Relaxed structures: Ti3Co2Au3

Shear strain was applied to Ti3Co2Au3 between [11-20] and [0001]. The strain is the decrease of the right angle between them, in hundredths of a radian. Indices refer to the conventional cell of the ordered crystal (P-62m). Only the atoms relaxed in the strained cells.

Ti3Co2Au3 (P-62m), relaxed in PBEsol (VASP):
{"group": "P-62m", "cell": {"a": 6.777, "c": 2.933}, "sites": [["Au", "3g", 0, 0.2372, 0.5], ["Co", "2d", "1/3", "2/3", 0.5], ["Ti", "3f", 0, 0.5801, 0]]}

Ti3Co2Au3 (P-62m), relaxed in LDA (SIESTA):
{"group": "P-62m", "cell": {"a": 6.736, "c": 2.9}, "sites": [["Au", "3g", 0, 0.2379, 0.5], ["Co", "2d", "1/3", "2/3", 0.5], ["Ti", "3f", 0, 0.5803, 0]]}

Ti3Co2Au3 (P-62m), +1.12% shear strain between [11-20] and [0001], relaxed in r2SCAN (VASP):
{"group": "Cm", "cell": {"a": 6.835, "b": 11.839, "c": 2.952, "beta": 90.64}, "sites": [["Au", "2a", 0.2629, 0.5, 0.5039], ["Au", "4b", 0.1186, 0.1186, 0.498], ["Co", "4b", 0.5, 0.1667, 0.5], ["Ti", "2a", 0.4206, 0, 0.0002], ["Ti", "4b", 0.2897, 0.2897, 0.9999]]}

Ti3Co2Au3 (P-62m), +1.12% shear strain between [11-20] and [0001], relaxed in PBEsol (VASP):
{"group": "Cm", "cell": {"a": 6.777, "b": 11.738, "c": 2.933, "beta": 90.64}, "sites": [["Au", "2a", 0.2629, 0.5, 0.504], ["Au", "4b", 0.1186, 0.1186, 0.498], ["Co", "4b", 0.5, "1/6", 0.5], ["Ti", "2a", 0.4199, 0, 0.0002], ["Ti", "4b", 0.2901, 0.2901, 0.9999]]}

Ti3Co2Au3 (P-62m), +1.12% shear strain between [11-20] and [0001], relaxed in LDA (SIESTA):
{"group": "Cm", "cell": {"a": 6.736, "b": 11.667, "c": 2.9, "beta": 90.64}, "sites": [["Au", "2a", 0.2621, 0.5, 0.5054], ["Au", "4b", 0.1189, 0.1189, 0.4973], ["Co", "4b", 0, 0.3333, 0.5], ["Ti", "2a", 0.4198, 0, 0.0005], ["Ti", "4b", 0.2901, 0.2901, 0.9998]]}

Ti3Co2Au3 (P-62m), +2.25% shear strain between [11-20] and [0001], relaxed in r2SCAN (VASP):
{"group": "Cm", "cell": {"a": 6.836, "b": 11.839, "c": 2.952, "beta": 91.29}, "sites": [["Au", "2a", 0.263, 0.5, 0.508], ["Au", "4b", 0.1186, 0.1186, 0.496], ["Co", "4b", 0.5, 0.1667, 0.5], ["Ti", "2a", 0.4207, 0, 0.0004], ["Ti", "4b", 0.2896, 0.2897, 0.9998]]}

Ti3Co2Au3 (P-62m), +2.25% shear strain between [11-20] and [0001], relaxed in PBEsol (VASP):
{"group": "Cm", "cell": {"a": 6.777, "b": 11.738, "c": 2.933, "beta": 91.29}, "sites": [["Au", "2a", 0.263, 0.5, 0.5081], ["Au", "4b", 0.1186, 0.1186, 0.4959], ["Co", "4b", 0.5, 0.1667, 0.5], ["Ti", "2a", 0.42, 0, 0.0004], ["Ti", "4b", 0.29, 0.29, 0.9998]]}

Ti3Co2Au3 (P-62m), +2.25% shear strain between [11-20] and [0001], relaxed in LDA (SIESTA):
{"group": "Cm", "cell": {"a": 6.736, "b": 11.667, "c": 2.9, "beta": 91.29}, "sites": [["Au", "2a", 0.2623, 0.5, 0.5108], ["Au", "4b", 0.1189, 0.1189, 0.4947], ["Co", "4b", 0.5, 0.1666, 0.5], ["Ti", "2a", 0.4199, 0, 0.0006], ["Ti", "4b", 0.29, 0.2901, 0.9996]]}

Ti3Co2Au3 (P-62m), +3.38% shear strain between [11-20] and [0001], relaxed in r2SCAN (VASP) (doubtful):
{"group": "Cm", "cell": {"a": 6.836, "b": 11.839, "c": 2.953, "beta": 91.94}, "sites": [["Au", "2a", 0.2632, 0.5, 0.512], ["Au", "4b", 0.1186, 0.1185, 0.494], ["Co", "4b", 0.4999, 0.1666, 0.5], ["Ti", "2a", 0.4208, 0, 0.0006], ["Ti", "4b", 0.2895, 0.2897, 0.9998]]}

Ti3Co2Au3 (P-62m), +3.38% shear strain between [11-20] and [0001], relaxed in PBEsol (VASP):
{"group": "Cm", "cell": {"a": 6.778, "b": 11.738, "c": 2.933, "beta": 91.94}, "sites": [["Au", "2a", 0.2632, 0.5, 0.5122], ["Au", "4b", 0.1186, 0.1185, 0.4939], ["Co", "4b", 0.4999, 0.1666, 0.5], ["Ti", "2a", 0.4201, 0, 0.0006], ["Ti", "4b", 0.2898, 0.29, 0.9997]]}

Ti3Co2Au3 (P-62m), +3.38% shear strain between [11-20] and [0001], relaxed in LDA (SIESTA):
{"group": "Cm", "cell": {"a": 6.737, "b": 11.667, "c": 2.9, "beta": 91.94}, "sites": [["Au", "2a", 0.2625, 0.5, 0.5165], ["Au", "4b", 0.1189, 0.1189, 0.4919], ["Co", "4b", 0.4999, 0.1666, 0.4999], ["Ti", "2a", 0.42, 0, 0.001], ["Ti", "4b", 0.2899, 0.29, 0.9995]]}
